Relaxed structures: GaAl4P2Sb3

Biaxial strain was applied to GaAl4P2Sb3 in the (10-10) plane. Positive strain is tensile. Indices refer to the conventional cell of the ordered crystal (R3m). The atoms and the rest of the lattice relaxed, so that the only stress is the imposed one.

GaAl4P2Sb3 (R3m), relaxed in LDA (CP2K):
{"group": "R3m", "cell": {"a": 4.119, "c": 50.507}, "sites": [["Al", "3a", 0, 0, 0], ["Al", "3a", 0, 0, 0.2019], ["Al", "3a", 0, 0, 0.3933], ["Al", "3a", 0, 0, 0.6068], ["Ga", "3a", 0, 0, 0.7976], ["P", "3a", 0, 0, 0.3466], ["P", "3a", 0, 0, 0.9533], ["Sb", "3a", 0, 0, 0.1498], ["Sb", "3a", 0, 0, 0.5547], ["Sb", "3a", 0, 0, 0.746]]}

GaAl4P2Sb3 (R3m), -0.75% biaxial strain in the (10-10) plane, relaxed in PBEsol (VASP):
{"group": "Cm", "cell": {"a": 7.232, "b": 4.123, "c": 17.058, "beta": 98.34}, "sites": [["Al", "2a", 0.1067, 0.5, 0.8212], ["Al", "2a", 0.2971, 0.5, 0.3942], ["Al", "2a", 0.3924, 0, 0.1782], ["Al", "2a", 0.5, 0.5, 0.9997], ["Ga", "2a", 0.2018, 0, 0.6074], ["P", "2a", 0.0469, 0, 0.1399], ["P", "2a", 0.1545, 0.5, 0.9613], ["Sb", "2a", 0.2548, 0, 0.7622], ["Sb", "2a", 0.3507, 0.5, 0.5508], ["Sb", "2a", 0.4452, 0, 0.3351]]}

GaAl4P2Sb3 (R3m), -1.5% biaxial strain in the (10-10) plane, relaxed in PBEsol (VASP):
{"group": "Cm", "cell": {"a": 7.271, "b": 4.092, "c": 16.943, "beta": 98.67}, "sites": [["Al", "2a", 0, 0, 0.9995], ["Al", "2a", 0.1063, 0.5, 0.8212], ["Al", "2a", 0.2959, 0.5, 0.3939], ["Al", "2a", 0.3919, 0, 0.1779], ["Ga", "2a", 0.201, 0, 0.6072], ["P", "2a", 0.0473, 0, 0.1402], ["P", "2a", 0.1554, 0.5, 0.9618], ["Sb", "2a", 0.2558, 0, 0.7624], ["Sb", "2a", 0.3511, 0.5, 0.5509], ["Sb", "2a", 0.4454, 0, 0.3351]]}

GaAl4P2Sb3 (R3m), -2.25% biaxial strain in the (10-10) plane, relaxed in PBEsol (VASP):
{"group": "Cm", "cell": {"a": 7.313, "b": 4.06, "c": 16.828, "beta": 99.0}, "sites": [["Al", "2a", 0.0001, 0, 0.9993], ["Al", "2a", 0.1062, 0.5, 0.8214], ["Al", "2a", 0.2942, 0.5, 0.3934], ["Al", "2a", 0.3914, 0, 0.1772], ["Ga", "2a", 0.1998, 0, 0.6071], ["P", "2a", 0.0479, 0, 0.1406], ["P", "2a", 0.1566, 0.5, 0.9625], ["Sb", "2a", 0.2571, 0, 0.7627], ["Sb", "2a", 0.3514, 0.5, 0.5509], ["Sb", "2a", 0.4451, 0, 0.335]]}

GaAl4P2Sb3 (R3m), -2.25% biaxial strain in the (10-10) plane, relaxed in LDA (CP2K):
{"group": "Cm", "cell": {"a": 7.244, "b": 4.026, "c": 16.66, "beta": 98.99}, "sites": [["Al", "2a", 0.0002, 0, 0.9994], ["Al", "2a", 0.1057, 0.5, 0.8202], ["Al", "2a", 0.2948, 0.5, 0.3935], ["Al", "2a", 0.392, 0, 0.1784], ["Ga", "2a", 0.1997, 0, 0.6068], ["P", "2a", 0.048, 0, 0.1409], ["P", "2a", 0.1561, 0.5, 0.9616], ["Sb", "2a", 0.2567, 0, 0.7626], ["Sb", "2a", 0.3511, 0.5, 0.5506], ["Sb", "2a", 0.4457, 0, 0.336]]}

GaAl4P2Sb3 (R3m), -2.25% biaxial strain in the (10-10) plane, other dimensions held, relaxed in PBEsol (VASP):
{"group": "Cm", "cell": {"a": 7.195, "b": 4.06, "c": 16.794, "beta": 98.21}, "sites": [["Al", "2a", 0.0002, 0, 0.9995], ["Al", "2a", 0.107, 0.5, 0.8218], ["Al", "2a", 0.2948, 0.5, 0.3938], ["Al", "2a", 0.3909, 0, 0.1773], ["Ga", "2a", 0.2008, 0, 0.6074], ["P", "2a", 0.047, 0, 0.1404], ["P", "2a", 0.1563, 0.5, 0.9624], ["Sb", "2a", 0.2569, 0, 0.7623], ["Sb", "2a", 0.3514, 0.5, 0.5506], ["Sb", "2a", 0.4447, 0, 0.3345]]}
